Computed properties of CuAl2Se3I (Cm)

The starting structure is a calculated one, made by putting other elements into a structure from the Materials Project or the Crystallography Open Database and relaxing it with the learned potential PET-OMat.

How was it computed?
Structure relaxed by r2SCAN in our DFT code. Also run on that structure: the hybrid HSE06 (our DFT code) and the hybrid HSE12s+SOC (our DFT code). Relaxed separately: PBEsol (our DFT code).

Computing times, on virtual CPUs of a shared AMD EPYC server
Method | k-points | One run
r2SCAN (our DFT code) | 7×7×4 | 2.1 min on 1 CPU
PBEsol (our DFT code) | 7×7×4 | 61 s on 1 CPU
r2SCAN+D3(BJ) (our DFT code) | 7×7×4 | 61 s on 1 CPU
v2-sregTM (VASP) | 7×7×4 | not given
HSE06 (our DFT code) | 4×4×2 | 78 s on 1 CPU
HSE12s+SOC (our DFT code) | 4×4×2 | 7.2 min on 2 CPUs
One run is the wall time to compute the 7-atom cell from scratch, at fixed geometry with those k-points, plus any analysis of its bands, orbitals and charges, which differs between methods.

The formation energy's elemental references include the I2 molecule. HSE12s is a refit of the screened hybrid HSE06, with more exact exchange of half the range.

Where are the atoms?
data_CuAl2Se3I
_symmetry_space_group_name_H-M 'Cm'
_symmetry_Int_Tables_number 8
_cell_length_a 13.188
_cell_length_b 3.898
_cell_length_c 7.007
_cell_angle_alpha 90
_cell_angle_beta 99.28
_cell_angle_gamma 90
loop_
_atom_site_label
_atom_site_fract_x
_atom_site_fract_y
_atom_site_fract_z
Al1 0.2616 0 0.7377
Al2 0.509 0 0.4976
Cu1 0.9997 0 0.999
Se1 0.4452 0 0.8037
Se2 0.6978 0 0.5467
Se3 0.95 0 0.3153
I1 0.2026 0 0.0633

Cu has 1 I at 2.64 and 3 Se at 2.41 to 2.42 Å.

What is known of its stability?
At 0 K, r2SCAN finds no imaginary vibration at the zone centre.

What does the calculation predict?
Property | Method and value
Band gap (eV) | r2SCAN gives 1.60, HSE06 gives 2.36, PBEsol gives 1.11, HSE12s+SOC gives 2.53
Formation energy (eV/atom) | r2SCAN gives −0.832, PBEsol gives −0.683
Volume per atom (Å³) | r2SCAN gives 25.39, PBEsol gives 24.67
Mean static permittivity | r2SCAN gives 7.7
Bulk modulus (GPa) | PBEsol gives 42
Harmonic-mean electron mass (m_e) | r2SCAN gives 0.205, PBEsol gives 0.169

In r2SCAN the valence edge is mainly Cu d and Se p; the conduction edge is mainly Al s and Se s.